Crystal record: MnRu2As (Fm-3m)

MnRu2As was derived from MnRu2Sb (Fm-3m) by replacing Sb by As.

How was it computed?
Structure relaxed by r2SCAN in our DFT code. Relaxed separately: the hybrid HSE06 (our DFT code) and PBEsol (our DFT code).

Computing times, on virtual CPUs of a shared AMD EPYC server
Method | k-points | One run
r2SCAN (our DFT code) | 11×11×11 | 48 s on 1 CPU
r2SCAN (VASP) | 11×11×11 | not given
PBEsol (our DFT code) | 11×11×11 | 35 s on 1 CPU
r2SCAN+rVV10 (our DFT code) | 11×11×11 | 62 s on 1 CPU
OFR2 (VASP) | 11×11×11 | not given
HSE06 (our DFT code) | 9×9×9 | 39 s on 8 CPUs
HISS (our DFT code) | 9×9×9 | 42 s on 8 CPUs
RPA@PBEsol (VASP) | n/a | not given
PBEsol+DMFT (w2dynamics) | 18×18×18 | not given
One run is the wall time to compute the 4-atom cell from scratch, at fixed geometry with those k-points, plus any analysis of its bands, orbitals and charges, which differs between methods. The RPA's time for a cell covers about twenty starts of its program, on the primitive cell and several k-meshes, which count as one run. DMFT's k-points and times are for primitive cells, which can have fewer atoms, and one run covers its bands and all the iterations of its loop.

r2SCAN tends to overstate a metal's moments. The formation energy's elemental references include antiferromagnetic fcc Mn. HSE06 tends to make a metal's bands too wide and its moments too large, so a GGA is often nearer to measurement. The density of states is a broadened average over interpolated bands, and can be 20% or more from the value at the Fermi level itself. Bulk MnRu2As was computed with parallel spins. At its relaxed geometry under PBEsol, the lower of two antiparallel starts ends within 15 meV per magnetic atom, so the true order is left open.

Where are the atoms?
The crystal is cubic (Fm-3m). Its primitive cell in fractional coordinates:
a, b, c = 4.24, 4.24, 4.24 Å; α, β, γ = 60°, 60°, 60°
Mn 0 0 0
Ru 0.25 0.25 0.25
Ru 0.75 0.75 0.75
As 0.5 0.5 0.5

What is known of its stability?
At 0 K, r2SCAN finds no imaginary vibration at the zone centre, though the machine-learned potential SevenNet-0 finds it unstable, with imaginary vibration at the zone centre (down to 63i cm⁻¹). The RPA's numerical error is about 5 meV per atom in a crystal with a clear gap and 15 in one without (40 in a magnetic metal), or at times three times that, so it doesn't resolve smaller differences. Its formation energies count from magnetic elements whose own energies can be 0.1 to 0.2 eV per atom off. In RPA@PBEsol (VASP), at the r2SCAN geometry and so with some strain energy, this crystal's formation energy from the elements is −0.207 eV/atom.

What does the calculation predict?
Property | r2SCAN | HSE06 | PBEsol
Formation energy (eV/atom) | −0.228 | −0.332 | −0.096
Spin moment per atom (μB) | 1.01 | 1.02 | 0.98
Volume per atom (Å³) | 13.48 | 13.41 | 13.22
Bulk modulus (GPa) | n/a | 227 | 244
Density of states at E_F (states/eV per atom) | 0.58 | 0.40 | 0.61
Shear modulus (GPa) | n/a | 93 | 102

It has no band gap in r2SCAN, and the states at the Fermi level are mainly Ru d and Mn d. It has none in HSE06 or HISS either. Dynamical mean-field theory (PBEsol+DMFT in w2dynamics; U = 6 eV and J = 0.76 eV on Mn d; U = 4.7 eV and J = 0.62 eV on Ru d; a static U of 2 eV on As p) describes the paramagnet at 600 K. Such results depend on U and J, and some true Mott insulators stay metals. The paramagnet is a bad metal, in which d electrons of Mn scatter too strongly to form quasiparticles, so it has no mass enhancement. It has unscreened d moments of up to 3.5 μB.